Relaxed structures: ZrAl2

A uniaxial stress strained ZrAl2 along [1-100]. Positive strain is tensile. The atoms and the rest of the lattice relaxed, so that the only stress is the imposed one.

ZrAl2 (P6/mmm), relaxed in AM05 (VASP):
{"group": "P6/mmm", "cell": {"a": 4.4, "c": 3.161}, "sites": [["Al", "2d", "1/3", "2/3", 0.5], ["Zr", "1a", 0, 0, 0]]}

ZrAl2 (P6/mmm), relaxed in vdW-DF3-opt2 (Quantum ESPRESSO):
{"group": "P6/mmm", "cell": {"a": 4.401, "c": 3.193}, "sites": [["Al", "2d", "1/3", "2/3", 0.5], ["Zr", "1a", 0, 0, 0]]}

ZrAl2 (P6/mmm), relaxed in HSEsol (our DFT code):
{"group": "P6/mmm", "cell": {"a": 4.383, "c": 3.168}, "sites": [["Al", "2d", "1/3", "2/3", 0.5], ["Zr", "1a", 0, 0, 0]]}

ZrAl2 (P6/mmm), -1.5% uniaxial strain along [1-100], relaxed in r2SCAN (our DFT code):
{"group": "Cmmm", "cell": {"a": 4.425, "b": 7.519, "c": 3.212}, "sites": [["Al", "4j", 0, 0.3326, 0.5], ["Zr", "2a", 0, 0, 0]]}

ZrAl2 (P6/mmm), -1.5% uniaxial strain along [1-100], relaxed in PBEsol (our DFT code):
{"group": "Cmmm", "cell": {"a": 4.415, "b": 7.499, "c": 3.18}, "sites": [["Al", "4j", 0, 0.3326, 0.5], ["Zr", "2a", 0, 0, 0]]}

ZrAl2 (P6/mmm), -1.5% uniaxial strain along [1-100], relaxed in vdW-DF3-opt2 (Quantum ESPRESSO):
{"group": "Cmmm", "cell": {"a": 4.419, "b": 7.509, "c": 3.207}, "sites": [["Al", "4j", 0, 0.3326, 0.5], ["Zr", "2a", 0, 0, 0]]}

ZrAl2 (P6/mmm), -1.5% uniaxial strain along [1-100], relaxed in SCAN (GPAW):
{"group": "Cmmm", "cell": {"a": 4.413, "b": 7.501, "c": 3.221}, "sites": [["Al", "4j", 0, 0.3326, 0.5], ["Zr", "2a", 0, 0, 0]]}

ZrAl2 (P6/mmm), -1.5% uniaxial strain along [1-100], relaxed in HSEsol (our DFT code):
{"group": "Cmmm", "cell": {"a": 4.397, "b": 7.479, "c": 3.184}, "sites": [["Al", "4j", 0, 0.3326, 0.5], ["Zr", "2a", 0, 0, 0]]}

ZrAl2 (P6/mmm), -1.5% uniaxial strain along [1-100], relaxed in HSE06 (our DFT code):
{"group": "Cmmm", "cell": {"a": 4.418, "b": 7.516, "c": 3.209}, "sites": [["Al", "4j", 0, 0.3326, 0.5], ["Zr", "2a", 0, 0, 0]]}

ZrAl2 (P6/mmm), -3% uniaxial strain along [1-100], relaxed in r2SCAN (our DFT code):
{"group": "Cmmm", "cell": {"a": 4.438, "b": 7.404, "c": 3.228}, "sites": [["Al", "4j", 0, 0.3318, 0.5], ["Zr", "2a", 0, 0, 0]]}

ZrAl2 (P6/mmm), -3% uniaxial strain along [1-100], relaxed in PBEsol (our DFT code):
{"group": "Cmmm", "cell": {"a": 4.428, "b": 7.385, "c": 3.196}, "sites": [["Al", "4j", 0, 0.3318, 0.5], ["Zr", "2a", 0, 0, 0]]}

ZrAl2 (P6/mmm), -3% uniaxial strain along [1-100], relaxed in vdW-DF3-opt2 (Quantum ESPRESSO):
{"group": "Cmmm", "cell": {"a": 4.432, "b": 7.394, "c": 3.225}, "sites": [["Al", "4j", 0, 0.3318, 0.5], ["Zr", "2a", 0, 0, 0]]}

ZrAl2 (P6/mmm), -3% uniaxial strain along [1-100], relaxed in SCAN (GPAW):
{"group": "Cmmm", "cell": {"a": 4.427, "b": 7.387, "c": 3.239}, "sites": [["Al", "4j", 0, 0.3318, 0.5], ["Zr", "2a", 0, 0, 0]]}

ZrAl2 (P6/mmm), -3% uniaxial strain along [1-100], relaxed in HSEsol (our DFT code):
{"group": "Cmmm", "cell": {"a": 4.4, "b": 7.365, "c": 3.212}, "sites": [["Al", "4j", 0, 0.3318, 0.5], ["Zr", "2a", 0, 0, 0]]}

ZrAl2 (P6/mmm), -3% uniaxial strain along [1-100], relaxed in HSE06 (our DFT code):
{"group": "Cmmm", "cell": {"a": 4.375, "b": 7.402, "c": 3.295}, "sites": [["Al", "4j", 0, 0.3321, 0.5], ["Zr", "2a", 0, 0, 0]]}

ZrAl2 (P6/mmm), -4.5% uniaxial strain along [1-100], relaxed in r2SCAN (our DFT code):
{"group": "Cmmm", "cell": {"a": 4.448, "b": 7.29, "c": 3.248}, "sites": [["Al", "4j", 0, 0.331, 0.5], ["Zr", "2a", 0, 0, 0]]}

ZrAl2 (P6/mmm), -4.5% uniaxial strain along [1-100], relaxed in PBEsol (our DFT code):
{"group": "Cmmm", "cell": {"a": 4.439, "b": 7.271, "c": 3.215}, "sites": [["Al", "4j", 0, 0.331, 0.5], ["Zr", "2a", 0, 0, 0]]}

ZrAl2 (P6/mmm), -4.5% uniaxial strain along [1-100], relaxed in AM05 (VASP):
{"group": "Cmmm", "cell": {"a": 4.443, "b": 7.279, "c": 3.204}, "sites": [["Al", "4j", 0, 0.331, 0.5], ["Zr", "2a", 0, 0, 0]]}

ZrAl2 (P6/mmm), -4.5% uniaxial strain along [1-100], relaxed in vdW-DF3-opt2 (Quantum ESPRESSO):
{"group": "Cmmm", "cell": {"a": 4.442, "b": 7.28, "c": 3.246}, "sites": [["Al", "4j", 0, 0.331, 0.5], ["Zr", "2a", 0, 0, 0]]}

ZrAl2 (P6/mmm), -4.5% uniaxial strain along [1-100], relaxed in SCAN (GPAW):
{"group": "Cmmm", "cell": {"a": 4.433, "b": 7.273, "c": 3.266}, "sites": [["Al", "4j", 0, 0.3309, 0.5], ["Zr", "2a", 0, 0, 0]]}

ZrAl2 (P6/mmm), -4.5% uniaxial strain along [1-100], relaxed in HSEsol (our DFT code):
{"group": "Cmmm", "cell": {"a": 4.36, "b": 7.251, "c": 3.295}, "sites": [["Al", "4j", 0, 0.3312, 0.5], ["Zr", "2a", 0, 0, 0]]}

ZrAl2 (P6/mmm), -4.5% uniaxial strain along [1-100], relaxed in HSE06 (our DFT code):
{"group": "Cmmm", "cell": {"a": 4.378, "b": 7.287, "c": 3.324}, "sites": [["Al", "4j", 0, 0.3312, 0.5], ["Zr", "2a", 0, 0, 0]]}

ZrAl2 (P6/mmm), -4.5% uniaxial strain along [1-100], other dimensions held, relaxed in r2SCAN (our DFT code):
{"group": "Cmmm", "cell": {"a": 4.407, "b": 7.29, "c": 3.199}, "sites": [["Al", "4j", 0, 0.3315, 0.5], ["Zr", "2a", 0, 0, 0]]}

ZrAl2 (P6/mmm), -4.5% uniaxial strain along [1-100], other dimensions held, relaxed in PBEsol (our DFT code):
{"group": "Cmmm", "cell": {"a": 4.396, "b": 7.271, "c": 3.169}, "sites": [["Al", "4j", 0, 0.3315, 0.5], ["Zr", "2a", 0, 0, 0]]}

ZrAl2 (P6/mmm), -4.5% uniaxial strain along [1-100], other dimensions held, relaxed in vdW-DF3-opt2 (Quantum ESPRESSO):
{"group": "Cmmm", "cell": {"a": 4.401, "b": 7.28, "c": 3.194}, "sites": [["Al", "4j", 0, 0.3315, 0.5], ["Zr", "2a", 0, 0, 0]]}

ZrAl2 (P6/mmm), -4.5% uniaxial strain along [1-100], other dimensions held, relaxed in SCAN (GPAW):
{"group": "Cmmm", "cell": {"a": 4.397, "b": 7.273, "c": 3.207}, "sites": [["Al", "4j", 0, 0.3314, 0.5], ["Zr", "2a", 0, 0, 0]]}

ZrAl2 (P6/mmm), -4.5% uniaxial strain along [1-100], other dimensions held, relaxed in HSEsol (our DFT code):
{"group": "Cmmm", "cell": {"a": 4.384, "b": 7.251, "c": 3.167}, "sites": [["Al", "4j", 0, 0.3314, 0.5], ["Zr", "2a", 0, 0, 0]]}

ZrAl2 (P6/mmm), -4.5% uniaxial strain along [1-100], other dimensions held, relaxed in HSE06 (our DFT code):
{"group": "Cmmm", "cell": {"a": 4.406, "b": 7.287, "c": 3.191}, "sites": [["Al", "4j", 0, 0.3314, 0.5], ["Zr", "2a", 0, 0, 0]]}
